Relaxed structures: MoSeTe

One point defect at a time was put into MoSeTe: Se-on-Te antisite; Mo-on-Te antisite; H interstitial. The perfect cell has 24 atoms. Its lattice was held, and the atoms relaxed.

A neutral Se-on-Te antisite in MoSeTe (P-6m2), 24-atom cell, relaxed in rev-vdW-DF2 (VASP):
{"group": "P3m1", "cell": {"a": 6.832, "c": 13.556}, "sites": [["Mo", "1a", 0, 0, 0.5], ["Mo", "1b", "1/3", "2/3", 0.9981], ["Mo", "3d", 0.3279, 0.1639, 0.9979], ["Mo", "3d", 0.5001, 0.0002, 0.5006], ["Se", "1a", 0, 0, 0.877], ["Se", "1b", "1/3", "2/3", 0.3795], ["Se", "1b", "1/3", "2/3", 0.6214], ["Se", "3d", 0.3324, 0.1662, 0.6216], ["Se", "3d", 0.3338, 0.1669, 0.3794], ["Te", "1a", 0, 0, 0.1385], ["Te", "3d", 0.5002, 0.0004, 0.8611], ["Te", "3d", 0.5005, 0.0009, 0.1346]]}

A neutral Mo-on-Te antisite in MoSeTe (P-6m2), 24-atom cell, relaxed in rev-vdW-DF2 (VASP):
{"group": "P3m1", "cell": {"a": 6.832, "c": 13.556}, "sites": [["Mo", "1a", 0, 0, 0.4999], ["Mo", "1a", 0, 0, 0.8769], ["Mo", "1b", "1/3", "2/3", 0.9961], ["Mo", "3d", 0.0014, 0.5007, 0.502], ["Mo", "3d", 0.3153, 0.1576, 0.994], ["Se", "1b", "1/3", "2/3", 0.3802], ["Se", "1b", "1/3", "2/3", 0.6232], ["Se", "3d", 0.3304, 0.1652, 0.6223], ["Se", "3d", 0.3351, 0.1675, 0.3802], ["Te", "1a", 0, 0, 0.145], ["Te", "3d", 0.0011, 0.5005, 0.8582], ["Te", "3d", 0.0013, 0.5006, 0.1362]]}

A neutral H interstitial in MoSeTe (P-6m2), 24-atom cell, relaxed in rev-vdW-DF2 (VASP):
{"group": "P-6m2", "cell": {"a": 6.832, "c": 13.556}, "sites": [["H", "1b", 0, 0, 0.5], ["Mo", "1d", "1/3", "2/3", 0.5], ["Mo", "1e", "2/3", "1/3", 0], ["Mo", "3j", 0.1666, 0.3332, 0], ["Mo", "3k", 0.3356, 0.1678, 0.5], ["Se", "2i", "2/3", "1/3", 0.3784], ["Se", "6n", 0.169, 0.3379, 0.3776], ["Te", "2h", "1/3", "2/3", 0.1374], ["Te", "6n", 0.3333, 0.1667, 0.1374]]}
